Computed properties of Ca2CdSnN (P4/mmm)

This crystal was derived from Ca2MgSnN (P4/mmm) by replacing Mg by Cd.

We optimised the atoms and lattice with plane-wave r2SCAN in our DFT code, keeping the symmetry. For comparison we relaxed it with PBEsol (our DFT code).

Computing times, on virtual CPUs of a shared AMD EPYC server
Method | k-points | One run
r2SCAN (our DFT code) | 7×7×8 | 32 s on 1 CPU
r2SCAN (VASP) | 7×7×8 | not given
PBEsol (our DFT code) | 7×7×8 | 23 s on 1 CPU
r2SCAN+D3(BJ) (VASP) | 7×7×8 | not given
TM (VASP) | 7×7×8 | not given
HSE06 (our DFT code) | 6×6×7 | 60 s on 2 CPUs
One run is the wall time to compute the 5-atom cell from scratch, at fixed geometry with those k-points, plus any analysis of its bands, orbitals and charges, which differs between methods.

The plasma energy is the unscreened one, from the bands' slopes on the Fermi surface, which was sampled on a fine grid of its own, and not on the k-mesh. It is not the plasmon's energy, which is shifted by transitions between bands. Among metals that have been measured, Drude fits to optical data mostly come within 10% of such values for simple and noble metals. They are up to about 40% lower for transition metals and their compounds, and lower still for strongly correlated ones. The mean over directions is a root mean square. The product ρλ of resistivity and mean free path follows from the Fermi surface alone, which was sampled on a fine grid of its own, and not on the k-mesh. It assumes one mean free path λ for all electrons, and gives neither ρ nor λ by itself. The smaller it is, the less resistivity a thin film's or wire's surfaces add. As a guide to real films it is rough: among metals that have been measured, fits to resistivity against thickness match it for some, and are larger for most, at times tenfold. The mean over directions is a harmonic one.

data_Ca2CdSnN
_symmetry_space_group_name_H-M 'P4/mmm'
_symmetry_Int_Tables_number 123
_cell_length_a 4.84
_cell_length_b 4.84
_cell_length_c 4.618
_cell_angle_alpha 90
_cell_angle_beta 90
_cell_angle_gamma 90
loop_
_atom_site_label
_atom_site_fract_x
_atom_site_fract_y
_atom_site_fract_z
N1 0 0 0.5
Cd1 0 0 0
Ca1 0 0.5 0.5
Sn1 0.5 0.5 0

Formation energy (eV/atom): r2SCAN gives −0.584, PBEsol gives −0.555
Volume per atom (Å³): r2SCAN gives 21.64, PBEsol gives 21.00
Drude plasma energy (mean over directions), in eV: r2SCAN gives 4.55, PBEsol gives 4.63
Resistivity times mean free path, ρλ (mean over directions), in 10⁻¹⁶ Ω m²: r2SCAN gives 13.5, PBEsol gives 13.5

It has no band gap in r2SCAN. It has none in HSE06 either.

At 0 K, local-orbital PBEsol in the program CP2K finds no imaginary vibration at the zone centre, though the machine-learned potential MACE-MPA-0 finds it unstable, with imaginary vibration in a supercell of 40 atoms (down to 29i cm⁻¹).